Orthorhombic Pd3In2NiSn2 from first principles

Pd3In2NiSn2 was built from Ag3In2NiSn2 (Pmm2; itself made from Ag3Sn by substitution) by replacing Ag by Pd.

We optimised the atoms and lattice with plane-wave PBEsol in VASP, keeping the symmetry. For comparison we relaxed it with the machine-learned potential SevenNet-0.

Computing times, on virtual CPUs of a shared server
Method | k-points | One run
PBEsol (VASP) | 9×7×6 | 2.9 min on 2 CPUs
SevenNet-0 | n/a | under 1 s on 1 CPU
One run is the wall time to compute the 8-atom cell from scratch, at fixed geometry with those k-points, plus any analysis of its bands, orbitals and charges, which differs between methods.

A machine-learned potential finds that this structure, once disturbed, distorts and gains at least 8 meV per atom. The density of states is a broadened average over interpolated bands, and can be 20% or more from the value at the Fermi level itself. The properties listed below are for a state with no moment on Ni.

The crystal is orthorhombic (Pmm2). Its primitive cell in extended XYZ format, in Å:
8
Lattice="4.1857 0 0 0 5.9509 0 0 0 5.7947" pbc="T T T"
Ni 0 2.975 1.538
Pd 2.093 0 4.007
Pd 2.093 1.4 1.057
Pd 2.093 4.551 1.057
In 0 1.522 5.078
In 0 4.429 5.078
Sn 0 0 2.154
Sn 2.093 2.975 3.211

At 0 K, SevenNet-0 finds a vibration that is very soft or unstable.

Property | Method and value
Formation energy (eV/atom) | PBEsol gives −0.292, SevenNet-0 gives −0.336
Volume per atom (Å³) | PBEsol gives 18.04, SevenNet-0 gives 18.84
Density of states at E_F (states/eV per atom) | PBEsol gives 0.46

It has no band gap in PBEsol.